Magnetic moments of KFeZrF7 (Cmcm)

The starting structure is that of RbCdZrF7 (Cmcm), with Cd replaced by Fe, and Rb replaced by K.

Method
VASP relaxed the atoms and the lattice in PBE+U, with PBE PAW potentials (F, K_sv, Fe_pv, Zr_sv), a 520 eV cutoff, Gaussian smearing of 0.05 eV, U = 5.3 eV on Fe d and 4×4×3 k-points along the computed cell's own vectors. r2SCAN was run once at that geometry, with no U, from the same starting spins. The spins are collinear and spin–orbit coupling is left out, so no moment has an orbital part. An atom's moment is the part within a sphere round it, so the atoms' moments needn't add up to the cell's. In a test, such moments on V to Ni lay typically 0.2 to 0.4 μB from measured ordered moments. In a test, a search of spin orders like the one below ended with antiparallel spins for three in four known antiferromagnets, and with parallel ones for seven in eight ferromagnets.

Computing times, on virtual CPUs of a shared Intel Xeon server
Method | k-points | Work | Runs | Total CPU time
PBE+U (VASP) | 4×4×3 | 1 cell of 20 atoms, relaxed | 4 | 88 min
r2SCAN (VASP) | 4×4×3 | 1 cell of 20 atoms, fixed geometry | 1 | 62 min
A total includes any relaxation, mostly from another method's geometry, and further runs for band edges, spin states, other properties or references, whose cells and meshes can differ.

The PBE+U formation energy is against the pure elements, each relaxed by the same method but with no U on Fe. It includes the fitted corrections of Wang et al. (2021) that the Materials Project uses: −0.462 eV for each F and −2.256 eV for each Fe. In a test on known compounds, such values lay typically 0.05 eV per atom from measured enthalpies, and over 0.18 in one case of ten. It doesn't show whether the crystal is stable against other compounds.

Structure
The crystal is orthorhombic, Cmcm (No. 63), with a = 6.656 Å, b = 10.989 Å, c = 8.278 Å. These and the sites are of the conventional cell, and the computed one has 20 atoms.

Element | Site | Position | Spin moment in PBE+U (μB) | Spin moment in r2SCAN (μB)
F | 8f | 0, 0.1998, 0.0049 | 0.01 | 0.02
F | 8g | 0.3046, 0.1388, 1/4 | 0.01 | 0.02
F | 8g | 0.1866, 0.3470, 1/4 | 0.02 | 0.03
F | 4c | 0, 0.0028, 1/4 | 0.01 | 0.02
K | 4b | 0, 1/2, 0 | 0.00 | 0.00
Fe | 4c | 0, 0.1942, 3/4 | 3.80 | 3.73
Zr | 4c | 0, 0.1884, 1/4 | 0.01 | 0.01

Results
Net spin moment of the 20-atom cell: PBE+U gives 8.00 μB, r2SCAN gives 8.00 μB
Formation energy: PBE+U gives −3.498 eV/atom
Volume: PBE+U gives 15.14 Å³ per atom

In PBE+U the state given has parallel spins, and a gap at the computed k-points. Its spins started with sizes of 5 μB on Fe. The crystal was first relaxed from a start with parallel spins, and one other pattern of signs was then tried at that geometry. The first state is the one given. The other had antiparallel spins that cancel, and lay within 1 meV per atom of Fe of it, above or below. So small a difference leaves the true order open. The relaxation kept the symmetry of the atoms and their starting spins. Any distortions of under 0.02 Å were then averaged out.